Relaxed structures: CoSi2

A uniaxial stress strained CoSi2 along [001]. Positive strain is tensile. The atoms and the rest of the lattice relaxed, so that the only stress is the imposed one.

CoSi2 (Fm-3m), relaxed in PBE+rVV10L (VASP):
{"group": "Fm-3m", "cell": {"a": 5.348}, "sites": [["Co", "4a", 0, 0, 0], ["Si", "8c", 0.25, 0.25, 0.25]]}

CoSi2 (Fm-3m), -0.75% uniaxial strain along [001], relaxed in PBEsol (our DFT code):
{"group": "I4/mmm", "cell": {"a": 3.767, "c": 5.272}, "sites": [["Co", "2a", 0, 0, 0], ["Si", "4d", 0, 0.5, 0.25]]}

CoSi2 (Fm-3m), -0.75% uniaxial strain along [001], relaxed in PBE+rVV10L (VASP):
{"group": "I4/mmm", "cell": {"a": 3.793, "c": 5.308}, "sites": [["Co", "2a", 0, 0, 0], ["Si", "4d", 0, 0.5, 0.25]]}

CoSi2 (Fm-3m), -0.75% uniaxial strain along [001], relaxed in r2SCAN (our DFT code):
{"group": "I4/mmm", "cell": {"a": 3.769, "c": 5.275}, "sites": [["Co", "2a", 0, 0, 0], ["Si", "4d", 0, 0.5, 0.25]]}

CoSi2 (Fm-3m), +0.75% uniaxial strain along [001], relaxed in PBEsol (our DFT code):
{"group": "I4/mmm", "cell": {"a": 3.746, "c": 5.352}, "sites": [["Co", "2a", 0, 0, 0], ["Si", "4d", 0, 0.5, 0.25]]}

CoSi2 (Fm-3m), +0.75% uniaxial strain along [001], relaxed in PBE+rVV10L (VASP):
{"group": "I4/mmm", "cell": {"a": 3.771, "c": 5.388}, "sites": [["Co", "2a", 0, 0, 0], ["Si", "4d", 0, 0.5, 0.25]]}

CoSi2 (Fm-3m), +0.75% uniaxial strain along [001], relaxed in r2SCAN (our DFT code):
{"group": "I4/mmm", "cell": {"a": 3.748, "c": 5.355}, "sites": [["Co", "2a", 0, 0, 0], ["Si", "4d", 0, 0.5, 0.25]]}

CoSi2 (Fm-3m), +1.5% uniaxial strain along [001], relaxed in PBEsol (our DFT code):
{"group": "I4/mmm", "cell": {"a": 3.735, "c": 5.392}, "sites": [["Co", "2a", 0, 0, 0], ["Si", "4d", 0, 0.5, 0.25]]}

CoSi2 (Fm-3m), +1.5% uniaxial strain along [001], relaxed in PBE+rVV10L (VASP):
{"group": "I4/mmm", "cell": {"a": 3.76, "c": 5.428}, "sites": [["Co", "2a", 0, 0, 0], ["Si", "4d", 0, 0.5, 0.25]]}

CoSi2 (Fm-3m), +1.5% uniaxial strain along [001], relaxed in r2SCAN (our DFT code):
{"group": "I4/mmm", "cell": {"a": 3.737, "c": 5.395}, "sites": [["Co", "2a", 0, 0, 0], ["Si", "4d", 0, 0.5, 0.25]]}

CoSi2 (Fm-3m), +1.5% uniaxial strain along [001], other dimensions held, relaxed in PBEsol (our DFT code):
{"group": "I4/mmm", "cell": {"a": 3.756, "c": 5.392}, "sites": [["Co", "2a", 0, 0, 0], ["Si", "4d", 0, 0.5, 0.25]]}

CoSi2 (Fm-3m), +1.5% uniaxial strain along [001], other dimensions held, relaxed in PBE+rVV10L (VASP):
{"group": "I4/mmm", "cell": {"a": 3.782, "c": 5.428}, "sites": [["Co", "2a", 0, 0, 0], ["Si", "4d", 0, 0.5, 0.25]]}

CoSi2 (Fm-3m), +1.5% uniaxial strain along [001], other dimensions held, relaxed in r2SCAN (our DFT code):
{"group": "I4/mmm", "cell": {"a": 3.758, "c": 5.395}, "sites": [["Co", "2a", 0, 0, 0], ["Si", "4d", 0, 0.5, 0.25]]}
